Relaxed structures: Ge2STe

Films of Ge2STe with (010) faces were cut to different thicknesses. Each has the bulk's composition, and bare surfaces. Indices refer to the conventional cell of the ordered crystal (P21/m). The in-plane lattice was held at the bulk's, and all atoms relaxed.

The (010) surface of Ge2STe (P21/m), 4.0 Å film, relaxed in HSE06:
8
Lattice="8.3486 0.1049 0 -0.9569 5.904 0 0 0 15.0036" pbc="T T F"
Te 0.956 1.694 6.489
S 5.227 1.073 6.61
Ge 0.352 4.497 6.847
Ge 4.124 4.613 6.862
Ge 3.268 1.396 8.142
Ge 7.039 1.512 8.156
S 2.165 4.935 8.393
Te 6.435 4.315 8.514

The (010) surface of Ge2STe (P21/m), 4.0 Å film, relaxed in PBEsol:
8
Lattice="7.8758 0.0002 0 -0.9737 5.7413 0 0 0 15.0036" pbc="T T F"
Te 0.921 1.641 6.331
S 4.953 0.857 6.401
Ge 0.262 4.46 6.944
Ge 3.708 4.235 7.074
Ge 3.194 1.507 7.93
Ge 6.64 1.281 8.059
S 1.949 4.885 8.603
Te 5.981 4.101 8.672

The (010) surface of Ge2STe (P21/m), 4.0 Å film, relaxed in r2SCAN:
8
Lattice="8.4657 0.1028 0 -0.9719 5.907 0 0 0 15.0036" pbc="T T F"
Te 0.965 1.694 6.507
S 5.305 1.044 6.598
Ge 0.364 4.525 6.87
Ge 4.165 4.597 6.892
Ge 3.328 1.413 8.112
Ge 7.13 1.484 8.133
S 2.189 4.966 8.405
Te 6.529 4.316 8.496

The (010) surface of Ge2STe (P21/m), 6.0 Å film, relaxed in HSE06:
12
Lattice="8.3486 0.1049 0 -0.9569 5.904 0 0 0 17.0072" pbc="T T F"
Te 1.023 1.419 6.469
S 5.28 1.081 6.703
Ge 0.329 4.785 6.68
Ge 4.15 4.818 6.693
Ge 6.982 1.302 8.504
Ge 2.983 1.412 8.504
Te 6.418 4.312 8.504
S 2.073 4.819 8.504
S 5.28 1.081 10.304
Ge 0.329 4.785 10.327
Ge 4.15 4.818 10.314
Te 1.023 1.419 10.539

The (010) surface of Ge2STe (P21/m), 6.0 Å film, relaxed in PBEsol:
12
Lattice="7.8758 0.0002 0 -0.9737 5.7413 0 0 0 17.0072" pbc="T T F"
Te 0.962 1.463 6.469
Ge 0.219 4.639 6.596
S 4.931 0.974 6.702
Ge 3.732 4.525 6.697
Ge 6.733 1.218 8.504
Ge 3.027 1.383 8.504
Te 6.005 4.075 8.504
S 1.875 4.623 8.504
S 4.931 0.974 10.306
Ge 3.732 4.525 10.31
Ge 0.219 4.639 10.411
Te 0.962 1.463 10.538

The (010) surface of Ge2STe (P21/m), 6.0 Å film, relaxed in r2SCAN:
12
Lattice="8.4657 0.1028 0 -0.9719 5.907 0 0 0 17.0072" pbc="T T F"
Te 1.047 1.421 6.464
S 5.374 1.067 6.701
Ge 0.337 4.785 6.69
Ge 4.226 4.808 6.701
Ge 7.043 1.335 8.504
Ge 2.978 1.422 8.504
Te 6.508 4.317 8.504
S 2.077 4.822 8.504
S 5.374 1.067 10.307
Ge 0.337 4.785 10.317
Ge 4.226 4.808 10.306
Te 1.047 1.421 10.543

The (010) surface of Ge2STe (P21/m), 8.0 Å film, relaxed in HSE06:
16
Lattice="8.3486 0.1049 0 -0.9569 5.904 0 0 0 19.0108" pbc="T T F"
Te 0.885 1.808 6.357
S 5.146 1.257 6.586
Ge 0.314 4.567 6.717
Ge 4.039 4.856 6.703
Ge 7.006 1.524 8.09
Ge 2.984 1.549 8.16
S 2.056 5.024 8.292
Te 6.372 4.477 8.397
Te 1.02 1.532 10.614
S 5.335 0.984 10.719
Ge 0.385 4.485 10.921
Ge 4.408 4.46 10.85
Ge 3.353 1.153 12.308
Ge 7.078 1.442 12.294
S 2.246 4.752 12.425
Te 6.507 4.201 12.654

The (010) surface of Ge2STe (P21/m), 8.0 Å film, relaxed in PBEsol:
16
Lattice="7.8758 0.0002 0 -0.9737 5.7413 0 0 0 19.0108" pbc="T T F"
Te 0.937 1.631 6.269
S 4.877 0.91 6.463
Ge 0.277 4.426 6.837
Ge 3.682 4.314 6.917
Ge 3.067 1.512 8.03
Ge 6.691 1.264 8.064
S 1.917 4.804 8.538
Te 5.975 4.09 8.565
Te 0.927 1.652 10.446
S 4.986 0.937 10.473
Ge 0.211 4.477 10.947
Ge 3.835 4.23 10.981
Ge 3.22 1.427 12.094
Ge 6.625 1.316 12.174
S 2.025 4.831 12.547
Te 5.966 4.11 12.742

The (010) surface of Ge2STe (P21/m), 8.0 Å film, relaxed in r2SCAN:
16
Lattice="8.4657 0.1028 0 -0.9719 5.907 0 0 0 19.0108" pbc="T T F"
Te 0.827 1.873 6.412
S 5.276 1.291 6.513
Ge 0.312 4.623 6.739
Ge 4.068 4.93 6.663
Ge 6.994 1.577 8.057
Ge 2.813 1.618 8.283
S 2.041 5.099 8.274
Te 6.396 4.489 8.372
Te 1.098 1.52 10.638
S 5.453 0.911 10.736
Ge 4.681 4.392 10.728
Ge 0.5 4.433 10.953
Ge 3.425 1.08 12.348
Ge 7.182 1.387 12.272
S 2.218 4.718 12.498
Te 6.667 4.137 12.599

The (010) surface of Ge2STe (P21/m), 10.0 Å film, relaxed in HSE06:
20
Lattice="8.3486 0.1049 0 -0.9569 5.904 0 0 0 21.0144" pbc="T T F"
Te 0.99 1.5 6.451
Ge 0.382 4.768 6.647
S 5.261 1.117 6.655
Ge 4.061 4.792 6.707
Ge 6.994 1.36 8.287
S 2.133 4.871 8.346
Ge 3.004 1.427 8.39
Te 6.485 4.305 8.397
S 5.398 1.011 10.507
Te 1.019 1.407 10.507
Ge 0.124 4.689 10.507
Ge 4.427 4.699 10.507
Ge 3.004 1.427 12.624
Te 6.485 4.305 12.617
Ge 6.994 1.36 12.728
S 2.133 4.871 12.668
Ge 4.061 4.792 14.307
S 5.261 1.117 14.36
Ge 0.382 4.768 14.368
Te 0.99 1.5 14.563

The (010) surface of Ge2STe (P21/m), 10.0 Å film, relaxed in PBEsol:
20
Lattice="7.8758 0.0002 0 -0.9737 5.7413 0 0 0 21.0144" pbc="T T F"
Te 0.986 1.511 6.458
S 4.887 1 6.659
Ge 3.637 4.488 6.687
Ge 0.34 4.562 6.694
Ge 6.723 1.253 8.329
Ge 3.055 1.416 8.417
Te 5.969 4.071 8.39
S 1.937 4.663 8.539
S 4.979 0.974 10.507
Te 0.913 1.508 10.507
Ge 3.899 4.461 10.507
Ge 0.076 4.594 10.507
S 1.937 4.663 12.475
Ge 3.055 1.416 12.598
Te 5.969 4.071 12.625
Ge 6.723 1.253 12.685
Ge 3.637 4.488 14.327
Ge 0.34 4.562 14.32
S 4.887 1 14.356
Te 0.986 1.511 14.556

The (010) surface of Ge2STe (P21/m), 10.0 Å film, relaxed in r2SCAN:
20
Lattice="8.4657 0.1028 0 -0.9719 5.907 0 0 0 21.0144" pbc="T T F"
Te 1.014 1.486 6.448
S 5.308 1.068 6.71
Ge 0.389 4.764 6.7
Ge 4.136 4.754 6.747
Ge 7.022 1.395 8.359
Ge 2.985 1.464 8.372
Te 6.528 4.298 8.382
S 2.074 4.878 8.45
S 5.54 0.982 10.507
Te 1.053 1.498 10.507
Ge 4.629 4.629 10.507
Ge 0.412 4.774 10.507
Ge 2.985 1.464 12.642
Te 6.528 4.298 12.632
S 2.074 4.878 12.564
Ge 7.022 1.395 12.655
S 5.308 1.068 14.305
Ge 0.389 4.764 14.315
Ge 4.136 4.754 14.268
Te 1.014 1.486 14.567
